Computed properties of HgHfN2 (R-3m)

This crystal was built from ZnHfN2 (R-3m) by replacing Zn by Hg.

VASP relaxed the cell in r2SCAN, with PBE PAW potentials (N, Hf_pv, Hg), a 520 eV cutoff, Gaussian smearing of 0.1 eV. That geometry also served for the hybrid HSE06 (VASP). A copy was also relaxed with PBEsol (VASP) and the machine-learned potential PET-OMat-S.

Computing times, on virtual CPUs of a shared AMD EPYC server
Method | k-points | One run
r2SCAN (VASP) | 14×14×14 | not given
r2SCAN (GPAW) | 14×14×14 | 22 min on 8 CPUs
PBEsol (VASP) | 14×14×14 | not given
LAK (VASP) | 14×14×14 | not given
PBE0-1/3 (VASP) | 5×5×5 | not given
HSE06 (VASP) | 8×8×8 | not given
PET-OMat-S | n/a | 1 s on 1 CPU
One run is the wall time to compute the 4-atom cell from scratch, at fixed geometry with those k-points, plus any analysis of its bands, orbitals and charges, which differs between methods. Semilocal runs correct the energies, forces and stresses of PBE0-1/3 (VASP) for a coarse k-mesh, and a single run's time leaves them out.

Spin-orbit coupling is left out of the properties listed below, though the crystal holds Hg.

The crystal is trigonal (R-3m). Its primitive cell in POSCAR format:
HgHfN2
1.0
-3.3328 0 0
1.6664 -2.8863 0
1.6664 0.9621 6.2215
N Hg Hf
2 1 1
Direct
0.2195 0.1097 0.3292
0.7805 0.8903 0.6708
0 0 0
0 0.5 0.5

Hf has 6 N at 2.20 Å.

Property | r2SCAN | HSE06 | PBEsol | PET-OMat-S
Band gap (eV) | 0.99 | 1.53 | 0.57 | n/a
Formation energy (eV/atom) | −0.861 | n/a | −0.779 | −0.687
Volume per atom (Å³) | 14.96 | n/a | 14.74 | 15.28
Bulk modulus (GPa) | n/a | n/a | 170 | 149
Harmonic-mean hole mass (m_e) | 0.49 | n/a | 0.46 | n/a
Shear modulus (GPa) | n/a | n/a | 48 | 41
Highest TO phonon at Γ (cm⁻¹) | n/a | n/a | 748 | 705

In r2SCAN the gap is indirect; the valence edge is mainly N p; the conduction edge is mainly Hg p and Hf d. PBE0-1/3 typically makes a semiconductor's gap 1.1 eV too wide. The hybrid PBE0-1/3 in the program VASP disagrees on the band gap, giving 2.85 eV.

At 0 K, PBEsol finds no imaginary vibration at the zone centre.